Crystal record: Cu2MnSiO4 (Pc)

The starting structure is that of Ag2ZnSiO4 (Pc), with Zn replaced by Mn, and Ag replaced by Cu.

Method
VASP relaxed the atoms and the lattice in PBE+U, with PBE PAW potentials (O, Si, Mn_pv, Cu), a 520 eV cutoff, Gaussian smearing of 0.05 eV, U = 3.9 eV on Mn d and 6×4×4 k-points along the computed cell's own vectors. r2SCAN was run once at that geometry, with no U, from the same starting spins. The spins are collinear and spin–orbit coupling is left out, so no moment has an orbital part. An atom's moment is the part within a sphere round it, so the atoms' moments needn't add up to the cell's. In a test, such moments on V to Ni lay typically 0.2 to 0.4 μB from measured ordered moments. In a test, a search of spin orders like the one below ended with antiparallel spins for three in four known antiferromagnets, and with parallel ones for seven in eight ferromagnets.

Computing times, on virtual CPUs of a shared Intel Xeon server
Method | k-points | Work | Runs | Total CPU time
PBE+U (VASP) | 6×4×4 | 1 cell of 16 atoms, relaxed | 11 | 3.5 h
r2SCAN (VASP) | 6×4×4 | 1 cell of 16 atoms, fixed geometry | 1 | 55 min
A total includes any relaxation, mostly from another method's geometry, and further runs for band edges, spin states, other properties or references, whose cells and meshes can differ.

The PBE+U formation energy is against the pure elements, each relaxed by the same method but with no U on Mn. It includes the fitted corrections of Wang et al. (2021) that the Materials Project uses: −0.687 eV for each O and −1.668 eV for each Mn. In a test on known compounds, such values lay typically 0.05 eV per atom from measured enthalpies, and over 0.18 in one case of ten. It doesn't show whether the crystal is stable against other compounds.

Structure
The crystal is monoclinic, Pc (No. 7), with a = 5.639 Å, b = 5.730 Å, c = 8.278 Å, β = 130.0°. These and the sites are of the conventional cell, and the computed one has 16 atoms.

Element | Site | Position | Spin moment in PBE+U (μB) | Spin moment in r2SCAN (μB)
O | 2a | 0.5543, 0.7135, 0.2563 | 0.03 | 0.05
O | 2a | 0.3296, 0.1992, 0.9529 | 0.02 | 0.04
O | 2a | 0.1964, 0.3884, 0.2503 | 0.03 | 0.05
O | 2a | 0.9482, 0.1970, 0.5359 | 0.02 | 0.04
Si | 2a | 0.2623, 0.6658, 0.2502 | 0.01 | 0.01
Mn | 2a | 0.9994, 0.1693, 0.9978 | 4.57 | 4.47
Cu | 2a | 0.6049, 0.2366, 0.5481 | 0.04 | 0.05
Cu | 2a | 0.6820, 0.2346, 0.2375 | 0.02 | 0.03

Results
Net spin moment of the 16-atom cell: PBE+U gives 10.00 μB, r2SCAN gives 10.00 μB
Formation energy: PBE+U gives −1.847 eV/atom
Volume: PBE+U gives 12.80 Å³ per atom

In PBE+U the state given has parallel spins, and a gap at the computed k-points. Its spins started with sizes of 5 μB on Mn and 1 μB on Cu. The crystal was first relaxed from a start with parallel spins, and one other pattern of signs was then tried at that geometry. The first state is the one given. The other had antiparallel spins that cancel, and lay within 1 meV per atom of Mn of it, above or below. So small a difference leaves the true order open. The relaxation kept the symmetry of the atoms and their starting spins. Any distortions of under 0.02 Å were then averaged out.